Relaxed structures: Mo3SnTe8

Biaxial strain was applied to a sheet of Mo3SnTe8 in its plane. Positive strain is tensile. Only the atoms relaxed in the strained cells.

A sheet of Mo3SnTe8, unstable to distortion according to a learned potential, relaxed in PBE+D3(BJ) (VASP):
12
Lattice="6.2586 0 0 0 3.5027 0 0 0 24.195" pbc="T T F"
Te 5.773 0 6.446
Te 3.23 1.751 6.938
Mo 5.544 1.751 8.597
Sn 1.544 0 8.87
Te 4.123 0 10.225
Te 0.505 1.751 11.178
Te 3.411 1.751 13.606
Te 0.242 0 14.265
Mo 4.042 0 15.569
Mo 1.794 1.751 15.794
Te 5.59 1.751 17.153
Te 2.431 0 17.75

A sheet of Mo3SnTe8, -1.2% biaxial strain in its plane, relaxed in PBE+D3(BJ) (VASP):
12
Lattice="6.1835 0 0 0 3.4606 0 0 0 24.195" pbc="T T F"
Te 5.734 0 6.385
Te 3.188 1.73 6.863
Mo 5.482 1.73 8.553
Sn 1.535 0 8.817
Te 4.056 0 10.201
Te 0.498 1.73 11.156
Te 3.364 1.73 13.638
Te 0.236 0 14.284
Mo 3.993 0 15.619
Mo 1.767 1.73 15.84
Te 5.521 1.73 17.222
Te 2.398 0 17.813

A sheet of Mo3SnTe8, +1.2% biaxial strain in its plane, relaxed in PBE+D3(BJ) (VASP):
12
Lattice="6.3337 0 0 0 3.5446 0 0 0 24.195" pbc="T T F"
Te 5.792 0 6.516
Te 3.25 1.772 7.023
Mo 5.576 1.772 8.651
Sn 1.531 0 8.928
Te 4.167 0 10.251
Te 0.515 1.772 11.203
Te 3.479 1.772 13.567
Te 0.267 0 14.242
Mo 4.111 0 15.515
Mo 1.841 1.772 15.738
Te 5.677 1.772 17.078
Te 2.482 0 17.68

A sheet of Mo3SnTe8, +2.4% biaxial strain in its plane, relaxed in PBE+D3(BJ) (VASP):
12
Lattice="6.4089 0 0 0 3.5867 0 0 0 24.195" pbc="T T F"
Te 5.784 0 6.605
Te 3.244 1.793 7.123
Mo 5.575 1.793 8.724
Sn 1.496 0 8.987
Te 4.183 0 10.285
Te 0.522 1.793 11.228
Te 3.576 1.793 13.518
Te 0.313 0 14.211
Mo 4.203 0 15.453
Mo 1.911 1.793 15.668
Te 5.787 1.793 16.991
Te 2.552 0 17.599
